AgCuIn2Te3S (Cm)

AgCuIn2Te3S was built from AgCuIn2S4 (I-42m) by replacing 75% of the S by Te in an ordered pattern.

The geometry is from r2SCAN (VASP, 500 eV cutoff) under symmetry constraints. Single-point runs followed with the hybrid HSE06 (VASP). Values from PBEsol (VASP) follow a separate relaxation.

Computing times, on virtual CPUs of a shared Intel Xeon server
Method | k-points | One run
r2SCAN (VASP) | 6×6×6 | 6.7 min on 16 CPUs
PBEsol (VASP) | 6×6×6 | 4.4 min on 4 CPUs
HSE06 (VASP) | 3×3×3 | 11 min on 16 CPUs
r2SCANh (VASP) | 3×3×3 | 9 min on 16 CPUs
One run is the wall time to compute the 8-atom cell from scratch, at fixed geometry with those k-points, plus any analysis of its bands, orbitals and charges, which differs between methods. Semilocal runs correct the energies, forces and stresses of HSE06 (VASP) and r2SCANh (VASP) for a coarse k-mesh, and a single run's time leaves them out.

Spin-orbit coupling is left out of the properties listed below, though the crystal holds Te. The formation energy's elemental references include the S8 molecule. The HSE06 k-mesh is coarse, which can put its gap about 0.1 eV off.

data_AgCuIn2Te3S
_symmetry_space_group_name_H-M 'Cm'
_symmetry_Int_Tables_number 8
_cell_length_a 8.819
_cell_length_b 8.698
_cell_length_c 7.522
_cell_angle_alpha 90
_cell_angle_beta 125.12
_cell_angle_gamma 90
loop_
_atom_site_label
_atom_site_fract_x
_atom_site_fract_y
_atom_site_fract_z
Te1 0.119 0.2632 0.2333
S1 0.6122 0 0.7572
Te2 0.1569 0 0.7847
Cu1 0.5155 0 0.98
Ag1 0.9645 0 0.9815
In1 0.0065 0.2633 0.515

In has 1 S at 2.54 and 3 Te at 2.81 to 2.83 Å; Cu has 1 S at 2.28 and 3 Te at 2.59 to 2.61 Å; Ag has 1 S at 2.54 and 3 Te at 2.78 to 2.82 Å.

Band gap (eV): r2SCAN gives 0.15, HSE06 gives 0.65, PBEsol gives 0.00
Formation energy (eV/atom): r2SCAN gives −0.411, PBEsol gives −0.265
Volume per atom (Å³): r2SCAN gives 29.50, PBEsol gives 28.73

The r2SCAN gap is so narrow that the bands may be crossed or inverted.

At 0 K, the machine-learned potential PET-MAD-S 1.6 finds no imaginary vibration in a supercell of 64 atoms. Its r2SCAN energy of mixing from AgCuIn2S4 and AgCuIn2Te4 in the I-42m structure is +19 meV/atom.